Relaxed structures: Cu2ZnSnS4

In Cu2ZnSnS4, one Sn atom in 4 was replaced by P, Ru or Pd. All runs used one cell of 32 atoms, in which the atoms and the lattice relaxed.

P substituting for Sn in Cu2ZnSnS4 (I-42m), 1 in 4, relaxed in r2SCAN:
{"group": "I-4m2", "cell": {"a": 7.612, "c": 21.481}, "sites": [["Cu", "16j", 0.2421, 0.2458, 0.8775], ["P", "2a", 0, 0, 0], ["S", "8i", 0, 0.2391, 0.1844], ["S", "8i", 0, 0.2436, 0.9394], ["S", "8i", 0, 0.2465, 0.6808], ["S", "8i", 0, 0.2573, 0.4329], ["Sn", "2b", 0, 0, 0.5], ["Sn", "2c", 0, 0.5, 0.25], ["Sn", "2d", 0, 0.5, 0.75], ["Zn", "4e", 0, 0, 0.2535], ["Zn", "4f", 0, 0.5, 0.0008]]}

P substituting for Sn in Cu2ZnSnS4 (I-42m), 1 in 4, relaxed in PBEsol:
{"group": "I-4m2", "cell": {"a": 7.571, "c": 21.253}, "sites": [["Cu", "16j", 0.2425, 0.2453, 0.8775], ["P", "2a", 0, 0, 0], ["S", "8i", 0, 0.2368, 0.1837], ["S", "8i", 0, 0.2437, 0.939], ["S", "8i", 0, 0.2456, 0.6794], ["S", "8i", 0, 0.2592, 0.4319], ["Sn", "2b", 0, 0, 0.5], ["Sn", "2c", 0, 0.5, 0.25], ["Sn", "2d", 0, 0.5, 0.75], ["Zn", "4e", 0, 0, 0.2542], ["Zn", "4f", 0, 0.5, 0.0008]]}

P substituting for Sn in Cu2ZnSnS4 (I-42m), 1 in 4, relaxed in r2SCAN+rVV10:
{"group": "I-4m2", "cell": {"a": 7.585, "c": 21.369}, "sites": [["Cu", "16j", 0.2418, 0.2455, 0.8775], ["P", "2a", 0, 0, 0], ["S", "8i", 0, 0.2384, 0.1844], ["S", "8i", 0, 0.2436, 0.9396], ["S", "8i", 0, 0.2465, 0.6805], ["S", "8i", 0, 0.2575, 0.4327], ["Sn", "2b", 0, 0, 0.5], ["Sn", "2c", 0, 0.5, 0.25], ["Sn", "2d", 0, 0.5, 0.75], ["Zn", "4e", 0, 0, 0.2539], ["Zn", "4f", 0, 0.5, 0.0011]]}

Ru substituting for Sn in Cu2ZnSnS4 (I-42m), 1 in 4, relaxed in r2SCAN:
{"group": "I-4m2", "cell": {"a": 7.599, "c": 21.475}, "sites": [["Cu", "16j", 0.2424, 0.2489, 0.8776], ["Ru", "2a", 0, 0, 0], ["S", "8i", 0, 0.2399, 0.938], ["S", "8i", 0, 0.2402, 0.1839], ["S", "8i", 0, 0.2454, 0.6811], ["S", "8i", 0, 0.2592, 0.4338], ["Sn", "2b", 0, 0, 0.5], ["Sn", "2c", 0, 0.5, 0.25], ["Sn", "2d", 0, 0.5, 0.75], ["Zn", "4e", 0, 0, 0.2522], ["Zn", "4f", 0, 0.5, 0.5029]]}

Ru substituting for Sn in Cu2ZnSnS4 (I-42m), 1 in 4, relaxed in PBEsol:
{"group": "I-4m2", "cell": {"a": 7.555, "c": 21.246}, "sites": [["Cu", "16j", 0.2433, 0.2483, 0.8775], ["Ru", "2a", 0, 0, 0], ["S", "8i", 0, 0.238, 0.1831], ["S", "8i", 0, 0.239, 0.9377], ["S", "8i", 0, 0.2442, 0.6797], ["S", "8i", 0, 0.2616, 0.4331], ["Sn", "2b", 0, 0, 0.5], ["Sn", "2c", 0, 0.5, 0.25], ["Sn", "2d", 0, 0.5, 0.75], ["Zn", "4e", 0, 0, 0.2527], ["Zn", "4f", 0, 0.5, 0.5035]]}

Ru substituting for Sn in Cu2ZnSnS4 (I-42m), 1 in 4, relaxed in r2SCAN+rVV10:
{"group": "I-4m2", "cell": {"a": 7.57, "c": 21.375}, "sites": [["Cu", "16j", 0.2426, 0.2489, 0.8775], ["Ru", "2a", 0, 0, 0], ["S", "8i", 0, 0.2397, 0.1838], ["S", "8i", 0, 0.2402, 0.9378], ["S", "8i", 0, 0.245, 0.6809], ["S", "8i", 0, 0.2599, 0.4337], ["Sn", "2b", 0, 0, 0.5], ["Sn", "2c", 0, 0.5, 0.25], ["Sn", "2d", 0, 0.5, 0.75], ["Zn", "4e", 0, 0, 0.2523], ["Zn", "4f", 0, 0.5, 0.5031]]}

Pd substituting for Sn in Cu2ZnSnS4 (I-42m), 1 in 4, relaxed in r2SCAN:
{"group": "I-4m2", "cell": {"a": 7.656, "c": 21.271}, "sites": [["Cu", "16j", 0.2398, 0.2514, 0.8781], ["Pd", "2a", 0, 0, 0], ["S", "8i", 0, 0.2413, 0.1825], ["S", "8i", 0, 0.2435, 0.6821], ["S", "8i", 0, 0.2531, 0.9379], ["S", "8i", 0, 0.2574, 0.4329], ["Sn", "2b", 0, 0, 0.5], ["Sn", "2c", 0, 0.5, 0.25], ["Sn", "2d", 0, 0.5, 0.75], ["Zn", "4e", 0, 0, 0.2503], ["Zn", "4f", 0, 0.5, 0.5019]]}

Pd substituting for Sn in Cu2ZnSnS4 (I-42m), 1 in 4, relaxed in PBEsol:
{"group": "I-4m2", "cell": {"a": 7.603, "c": 21.088}, "sites": [["Cu", "16j", 0.2413, 0.2505, 0.8778], ["Pd", "2a", 0, 0, 0], ["S", "8i", 0, 0.239, 0.1816], ["S", "8i", 0, 0.242, 0.6807], ["S", "8i", 0, 0.2511, 0.9374], ["S", "8i", 0, 0.2602, 0.4323], ["Sn", "2b", 0, 0, 0.5], ["Sn", "2c", 0, 0.5, 0.25], ["Sn", "2d", 0, 0.5, 0.75], ["Zn", "4e", 0, 0, 0.2509], ["Zn", "4f", 0, 0.5, 0.5027]]}

Pd substituting for Sn in Cu2ZnSnS4 (I-42m), 1 in 4, relaxed in r2SCAN+rVV10:
{"group": "I-4m2", "cell": {"a": 7.627, "c": 21.164}, "sites": [["Cu", "16j", 0.2398, 0.2513, 0.878], ["Pd", "2a", 0, 0, 0], ["S", "8i", 0, 0.2409, 0.1823], ["S", "8i", 0, 0.2431, 0.6819], ["S", "8i", 0, 0.2532, 0.9379], ["S", "8i", 0, 0.2579, 0.4327], ["Sn", "2b", 0, 0, 0.5], ["Sn", "2c", 0, 0.5, 0.25], ["Sn", "2d", 0, 0.5, 0.75], ["Zn", "4e", 0, 0, 0.2504], ["Zn", "4f", 0, 0.5, 0.5017]]}
